Relaxed structures: Ga3AlPAs3

In Ga3AlPAs3, one Al atom in 4 was replaced by Si or Zn. All runs used one cell of 32 atoms, in which the atoms and the lattice relaxed.

Ga3AlPAs3 (P1), relaxed in PBE (VASP):
32
Lattice="-5.4495 -2.01 -6.8504 -6.6626 6.0274 0.0025 7.8764 2.009 -6.8541" pbc="T T T"
As -3.64 4.017 -12.447
Ga -1.183 4.017 -12.041
As -0.597 2.007 -10.704
Ga 1.846 2.01 -10.279
Ga -4.817 4.019 -10.277
As -4.233 2.009 -8.962
As 2.43 4.019 -8.964
As -4.233 6.028 -8.962
Ga -1.791 2.008 -8.508
Ga -8.454 4.017 -8.506
Ga -1.791 6.027 -8.508
P -1.21 -0.001 -7.281
P -7.872 2.008 -7.279
P 5.453 2.008 -7.283
P -1.209 4.017 -7.281
Al 1.14 0 -6.858
Al -5.522 2.009 -6.856
Al 7.803 2.009 -6.86
Al 1.141 4.018 -6.858
As -4.854 -0.001 -5.595
As 1.809 2.009 -5.597
As -4.854 4.018 -5.595
Ga -2.397 -0.001 -5.189
Ga 4.266 2.008 -5.191
Ga -2.397 4.017 -5.189
As -1.811 2.008 -3.851
As -1.811 6.026 -3.851
As -8.474 4.017 -3.849
Ga 0.633 2.01 -3.427
Ga -6.03 4.019 -3.425
As -5.446 6.028 -2.109
Ga -3.005 2.009 -1.656

Si substituting for Al in Ga3AlPAs3 (P1), 1 in 4, relaxed in PBE (VASP):
32
Lattice="-5.4577 -2.0042 -6.8555 -6.6787 6.0188 0.0047 7.9117 2.0216 -6.8832" pbc="T T T"
As -3.664 4.068 -12.496
Ga -1.157 4.056 -12.091
As -0.596 2.045 -10.733
Ga 1.837 1.992 -10.309
Ga -4.843 4.051 -10.279
As -4.238 2.025 -8.986
As 2.475 3.989 -8.987
As -4.217 6.042 -8.955
Ga -1.785 2.023 -8.532
Ga -8.461 4.034 -8.498
Ga -1.748 6.02 -8.536
P -1.189 0.021 -7.303
P -7.882 2.018 -7.293
P 5.563 2.023 -7.294
P -1.198 4.02 -7.297
Al 1.151 0.005 -6.863
Al -5.543 2.011 -6.89
Si 7.827 2.012 -6.901
Al 1.143 4.01 -6.902
As -4.886 -0.05 -5.631
As 1.839 2.018 -5.6
As -4.864 4.006 -5.583
Ga -2.378 -0.014 -5.221
Ga 4.314 2.027 -5.195
Ga -2.394 4.028 -5.21
As -1.818 2.009 -3.882
As -1.822 6.031 -3.853
As -8.477 4.018 -3.849
Ga 0.615 2.023 -3.437
Ga -6.047 3.976 -3.407
As -5.496 6.019 -2.07
Ga -2.972 2.018 -1.672

Zn substituting for Al in Ga3AlPAs3 (P1), 1 in 4, relaxed in PBE (VASP):
32
Lattice="-5.4552 -2.0014 -6.8774 -6.6611 6.0215 -0.0102 7.8459 1.9897 -6.847" pbc="T T T"
As -3.665 4.022 -12.486
Ga -1.232 3.992 -12.059
As -0.613 1.989 -10.723
Ga 1.834 2.01 -10.305
Ga -4.821 3.993 -10.325
As -4.247 1.995 -8.981
As 2.39 4.018 -8.975
As -4.26 6.007 -9.001
Ga -1.804 1.998 -8.524
Ga -8.477 4.007 -8.547
Ga -1.822 6.032 -8.518
P -1.231 -0.009 -7.294
P -7.882 2.007 -7.308
P 5.42 1.995 -7.291
P -1.229 4.012 -7.3
Al 1.121 -0.005 -6.876
Al -5.531 1.991 -6.862
Al 1.122 4.019 -6.851
Zn 7.741 1.992 -6.848
As -4.859 -0.014 -5.621
As 1.788 1.997 -5.604
As -4.86 4.013 -5.622
Ga -2.427 0.01 -5.197
Ga 4.249 1.994 -5.214
Ga -2.404 4.007 -5.203
As -8.478 4.019 -3.876
As -1.816 6.015 -3.865
As -1.812 2.007 -3.849
Ga 0.635 1.979 -3.42
Ga -6.03 4.045 -3.445
As -5.454 6.016 -2.102
Ga -3.018 1.994 -1.65
